Computed properties of Ni4BC (P4/mmm)

Ni4BC was built from Pd2B (Pnnm) by replacing Pd by Ag, then replacing 50% of the B by C in an ordered pattern, then replacing Ag by Ni.

PBEsol: plane-wave DFT (our DFT code), gave the structure
HSE06: hybrid DFT (our DFT code), relaxed for itself
PET-OMat-S: machine-learned potential, relaxed for itself

Computing times, on virtual CPUs of a shared AMD EPYC server
Method | k-points | One run
PBEsol (our DFT code) | 10×10×7 | 25 s on 1 CPU
r2SCAN (our DFT code) | 10×10×7 | 16 s on 1 CPU
OFR2 (VASP) | 10×10×7 | not given
HSE06 (our DFT code) | 8×8×6 | 35 s on 2 CPUs
PET-OMat-S | n/a | under 1 s on 1 CPU
PBEsol+DMFT (w2dynamics) | 14×14×10 | not given
One run is the wall time to compute the 6-atom cell from scratch, at fixed geometry with those k-points, plus any analysis of its bands, orbitals and charges, which differs between methods. DMFT's k-points and times are for primitive cells, which can have fewer atoms, and one run covers its bands and all the iterations of its loop.

A machine-learned potential finds that this structure, once disturbed, distorts and gains at least 46 meV per atom. PBEsol: This metal's shear constants change too much with the k-mesh or smearing to give. The properties listed below are for a state with no moment on Ni. The formation energy's elemental references include diamond-cubic C. HSE06 tends to make a metal's bands too wide and its moments too large, so a GGA is often nearer to measurement. The density of states is a broadened average over interpolated bands, and can be 20% or more from the value at the Fermi level itself.

{"space_group": "P4/mmm (No. 123)", "abc_angstrom": [3.37, 3.37, 4.77], "angles": [90, 90, 90], "sites": [["C", "1a", 0, 0, 0], ["B", "1d", 0.5, 0.5, 0.5], ["Ni", "4i", 0, 0.5, 0.2459]]}

Property | PBEsol | HSE06 | PET-OMat-S
Formation energy (eV/atom) | −0.032 | 0.119 | 0.011
Volume per atom (Å³) | 9.03 | 9.01 | 9.31
Bulk modulus (GPa) | 271 | 268 | 242
Density of states at E_F (states/eV per atom) | 0.25 | 0.15 | n/a
Highest phonon at Γ (cm⁻¹) | 603 | 597 | 581

It has no band gap in PBEsol, and the states at the Fermi level are mainly Ni d. It has none in HSE06 either. Dynamical mean-field theory (PBEsol+DMFT in w2dynamics; U = 8.5 eV and J = 0.93 eV on Ni d) describes the paramagnet at 600 K. Such results depend on U and J. The paramagnet is a Fermi liquid. It has a mass enhancement of 1.2 and no large unscreened d moment.

At 0 K, PBEsol finds no imaginary vibration at the zone centre, though PET-OMat-S finds it unstable, with imaginary vibration in a supercell of 48 atoms (down to 63i cm⁻¹).